Relaxed structures: TaS2

A second layer was laid on a sheet of TaS2, in different stackings. The atoms and the in-plane lattice relaxed, and the threefold axis kept the layers from sliding.

A sheet of TaS2, two layers, turned 180°, S over S, relaxed in PBE+D3(BJ) (VASP):
6
Lattice="3.3062 0 0 -1.6531 2.8633 0 0 0 22.9713" pbc="T T F"
S 0 0 6.669
Ta 0 1.909 8.242
S 0 0 9.805
S 0 0 13.166
Ta 1.653 0.954 14.729
S 0 0 16.302
